Relaxed structures: ZrN

One point defect at a time was put into ZrN: Zr vacancy; C interstitial. The perfect cell has 32 atoms. Its lattice was held, and the atoms relaxed.

A neutral C interstitial in ZrN (Fm-3m), 32-atom cell, relaxed in r2SCAN:
{"group": "R3m", "cell": {"a": 12.972, "c": 7.944}, "sites": [["C", "3a", 0, 0, 0.0067], ["N", "3a", 0, 0, 0.8271], ["N", "9b", 0.0016, 0.5008, 0.0064], ["N", "9b", 0.0916, 0.1832, 0.6592], ["N", "9b", 0.1631, 0.0816, 0.3438], ["N", "18c", 0.0822, 0.4153, 0.6712], ["Zr", "3a", 0, 0, 0.5285], ["Zr", "9b", 0.0012, 0.5006, 0.5043], ["Zr", "9b", 0.0821, 0.1642, 0.1781], ["Zr", "9b", 0.1795, 0.0897, 0.8428], ["Zr", "18c", 0.0843, 0.4144, 0.1677]]}

A neutral C interstitial in ZrN (Fm-3m), 32-atom cell, relaxed in PBEsol:
{"group": "R3m", "cell": {"a": 12.876, "c": 7.885}, "sites": [["C", "3a", 0, 0, 0.003], ["N", "3a", 0, 0, 0.8238], ["N", "9b", 0.0026, 0.5013, 0.0059], ["N", "9b", 0.0914, 0.1827, 0.6607], ["N", "9b", 0.1631, 0.0815, 0.3439], ["N", "18c", 0.0821, 0.4153, 0.6717], ["Zr", "3a", 0, 0, 0.5282], ["Zr", "9b", 0.0009, 0.5004, 0.505], ["Zr", "9b", 0.0823, 0.1646, 0.1771], ["Zr", "9b", 0.1804, 0.0902, 0.8419], ["Zr", "18c", 0.0841, 0.4145, 0.1686]]}
